Computed properties of KAuO (P63/mmc)

KAuO was modelled from KCuO (P63/mmc; itself made from KCuSe by substitution) by replacing Cu by Au.

Structure relaxed by PBEsol in the program Quantum ESPRESSO. Relaxed separately: the machine-learned potential SevenNet-0.

Computing times, on virtual CPUs of a shared server
Method | k-points | One run
PBEsol (Quantum ESPRESSO) | 8×8×3 | 4.8 min on 1 CPU
LAK (VASP) | 8×8×3 | not given
SevenNet-0 | n/a | under 1 s on 1 CPU
One run is the wall time to compute the 6-atom cell from scratch, at fixed geometry with those k-points, plus any analysis of its bands, orbitals and charges, which differs between methods.

A machine-learned potential finds that this structure, once disturbed, distorts and gains at least 419 meV per atom.

Property | Method and value
Formation energy (eV/atom) | PBEsol gives −0.351, SevenNet-0 gives −0.448
Volume per atom (Å³) | PBEsol gives 19.33, SevenNet-0 gives 21.10

It has no band gap in PBEsol.

At 0 K, SevenNet-0 finds it unstable, with imaginary vibration at the zone centre (down to 194i cm⁻¹).

The crystal is hexagonal (P63/mmc). Its primitive cell in fractional coordinates:
a, b, c = 3.872, 3.872, 8.931 Å; α, β, γ = 90°, 90°, 120°
O 0.3333 0.6667 0.25
O 0.6667 0.3333 0.75
K 0 0 0
K 0 0 0.5
Au 0.3333 0.6667 0.75
Au 0.6667 0.3333 0.25